Relaxed structures: Tl3NbSe4

Biaxial strain was applied to Tl3NbSe4 in the (110) plane. Positive strain is tensile. Indices refer to the conventional cell of the ordered crystal (I-43m). The atoms and the rest of the lattice relaxed, so that the only stress is the imposed one.

Tl3NbSe4 (I-43m), -2% biaxial strain in the (110) plane, relaxed in PBE (VASP):
{"group": "Fmm2", "cell": {"a": 11.147, "b": 11.63, "c": 7.882}, "sites": [["Nb", "4a", 0, 0, 0.9943], ["Se", "8c", 0, 0.172, 0.8212], ["Se", "8d", 0.176, 0, 0.1727], ["Tl", "4a", 0, 0, 0.4959], ["Tl", "8b", 0.25, 0.25, 0.011]]}

Tl3NbSe4 (I-43m), -1% biaxial strain in the (110) plane, relaxed in PBE (VASP):
{"group": "Fmm2", "cell": {"a": 11.26, "b": 11.503, "c": 7.962}, "sites": [["Nb", "4a", 0, 0, 0.0029], ["Se", "8c", 0, 0.1728, 0.1764], ["Se", "8d", 0.1747, 0, 0.8268], ["Tl", "4a", 0, 0, 0.5022], ["Tl", "8b", 0.25, 0.25, 0.4942]]}

Tl3NbSe4 (I-43m), +1% biaxial strain in the (110) plane, relaxed in PBE (VASP):
{"group": "Fmm2", "cell": {"a": 11.241, "b": 11.488, "c": 8.123}, "sites": [["Nb", "4a", 0, 0, 0.9973], ["Se", "8c", 0, 0.1726, 0.8261], ["Se", "8d", 0.1747, 0, 0.1708], ["Tl", "4a", 0, 0, 0.4981], ["Tl", "8b", 0.25, 0.25, 0.0053]]}

Tl3NbSe4 (I-43m), +2% biaxial strain in the (110) plane, relaxed in PBE (VASP):
{"group": "Fmm2", "cell": {"a": 11.103, "b": 11.601, "c": 8.203}, "sites": [["Nb", "4a", 0, 0, 0.9944], ["Se", "8c", 0, 0.1716, 0.826], ["Se", "8d", 0.176, 0, 0.1678], ["Tl", "4a", 0, 0, 0.4955], ["Tl", "8b", 0.25, 0.25, 0.0112]]}

Tl3NbSe4 (I-43m), +2% biaxial strain in the (110) plane, other dimensions held, relaxed in PBE (VASP):
{"group": "Fmm2", "cell": {"a": 11.374, "b": 11.601, "c": 8.203}, "sites": [["Nb", "4a", 0, 0, 0.9975], ["Se", "8c", 0, 0.171, 0.8279], ["Se", "8d", 0.173, 0, 0.1692], ["Tl", "4a", 0, 0, 0.4977], ["Tl", "8b", 0.25, 0.25, 0.0053]]}
